Rh3NiIn4 (P4/mmm)

Rh3NiIn4 was modelled from Rh3NiZn4 (P4/mmm) by replacing Zn by In.

How was it computed?
The geometry is from r2SCAN (our DFT code, 500 eV cutoff) under symmetry constraints. Values from the hybrid HSE06 (our DFT code) and PBEsol (our DFT code) follow a separate relaxation.

Computing times, on virtual CPUs of a shared AMD EPYC server
Method | k-points | One run
r2SCAN (our DFT code) | 11×11×3 | 53 s on 1 CPU
PBEsol (our DFT code) | 11×11×3 | 28 s on 1 CPU
TM (VASP) | 11×11×3 | not given
r2SCAN+rVV10 (our DFT code) | 11×11×3 | 30 s on 1 CPU
HSE03 (our DFT code) | 9×9×3 | 29 s on 6 CPUs
HSE06 (our DFT code) | 9×9×3 | 31 s on 6 CPUs
PBEsol+DMFT (w2dynamics) | 12×12×4 | not given
One run is the wall time to compute the 8-atom cell from scratch, at fixed geometry with those k-points, plus any analysis of its bands, orbitals and charges, which differs between methods. DMFT's k-points and times are for primitive cells, which can have fewer atoms, and one run covers its bands and all the iterations of its loop.

The properties listed below are for a state with no moment on Ni. The resistivity is only the part that phonons cause in a perfect, ordered crystal, by the Boltzmann equation with harmonic phonons and no thermal expansion. In tests, half of 74 compounds measured 1.1 to 2 times r2SCAN's value, or 1.2 to 2.1 times PBEsol's, in part from their defects. A quarter measured more, carbides often several times as much, and a few about a third less than was computed. The mean over directions is the inverse of the mean conductivity, and is near a polycrystal's value. HSE06 tends to make a metal's bands too wide and its moments too large, so a GGA is often nearer to measurement. The density of states is a broadened average over interpolated bands, and can be 20% or more from the value at the Fermi level itself.

Where are the atoms?
The crystal is tetragonal, P4/mmm (No. 123), with a = 3.154 Å, c = 12.969 Å. Its sites are Ni 1a (0, 0, 0); In 2h (1/2, 1/2, 0.1186), 2h (1/2, 1/2, 0.3728); Rh 1b (0, 0, 1/2), 2g (0, 0, 0.2469).

What is known of its stability?
At 0 K, r2SCAN finds no imaginary vibration in a supercell of 256 atoms.

What does the calculation predict?
Property | r2SCAN | HSE06 | PBEsol
Formation energy (eV/atom) | −0.411 | −0.541 | −0.352
Volume per atom (Å³) | 16.13 | 16.06 | 15.90
Resistivity from phonons at 300 K (mean over directions), in μΩ cm | 11.14 | n/a | 11.32
Bulk modulus (GPa) | n/a | n/a | 165
Density of states at E_F (states/eV per atom) | 0.41 | 0.30 | 0.43
Shear modulus (GPa) | n/a | n/a | 56

It has no band gap in r2SCAN, and the states at the Fermi level are mainly Rh d and Ni d. It has none in HSE03 or HSE06 either. Dynamical mean-field theory (PBEsol+DMFT in w2dynamics; U = 8.5 eV and J = 0.93 eV on Ni d; U = 4.5 eV and J = 0.67 eV on Rh d) describes the paramagnet at 600 K. Such results depend on U and J. The paramagnet is a Fermi liquid. It has a mass enhancement of 1.2 and no large unscreened d moment.